Relaxed structures: PuSi

In PuSi, every Pu atom was replaced by Zr, Hf or Pt. Each began in the structure of PuSi, and the atoms and the lattice relaxed within its symmetry.

ZrSi (Pnma), relaxed in HSE06 (our DFT code):
{"group": "Pnma", "cell": {"a": 6.977, "b": 3.78, "c": 5.304}, "sites": [["Si", "4c", 0.0433, 0.25, 0.6383], ["Zr", "4c", 0.1751, 0.25, 0.1248]]}

PtSi (Pmmn), relaxed in PBEsol (our DFT code):
{"group": "Pmmn", "origin": 2, "cell": {"a": 3.179, "b": 4.441, "c": 4.119}, "sites": [["Pt", "2a", 0.25, 0.25, 0.6575], ["Si", "2b", 0.25, 0.75, 0.8917]]}

PtSi (Pmmn), relaxed in r2SCAN (VASP):
{"group": "Pmmn", "origin": 2, "cell": {"a": 3.28, "b": 4.439, "c": 4.115}, "sites": [["Pt", "2a", 0.25, 0.25, 0.6692], ["Si", "2b", 0.25, 0.75, 0.8976]]}

PtSi (Pmmn), relaxed in HSE06 (our DFT code):
{"group": "Pmmn", "origin": 2, "cell": {"a": 3.19, "b": 4.412, "c": 4.153}, "sites": [["Pt", "2a", 0.25, 0.25, 0.6628], ["Si", "2b", 0.25, 0.75, 0.8983]]}

PtSi (Pnma), held on the lattice of PuSi, relaxed in PBEsol (our DFT code):
{"group": "Pnma", "cell": {"a": 7.812, "b": 3.81, "c": 5.622}, "sites": [["Pt", "4c", 0.1322, 0.25, 0.218], ["Si", "4c", 0.0606, 0.25, 0.8054]]}

PtSi (Pnma), held on the lattice of PuSi, relaxed in r2SCAN (VASP):
{"group": "Pnma", "cell": {"a": 8.009, "b": 3.834, "c": 5.769}, "sites": [["Pt", "4c", 0.1207, 0.25, 0.2182], ["Si", "4c", 0.0606, 0.25, 0.8171]]}

PtSi (Pnma), held on the lattice of PuSi, relaxed in HSE06 (our DFT code):
{"group": "Pnma", "cell": {"a": 8.069, "b": 3.844, "c": 5.833}, "sites": [["Pt", "4c", 0.1281, 0.25, 0.2092], ["Si", "4c", 0.0504, 0.25, 0.8202]]}
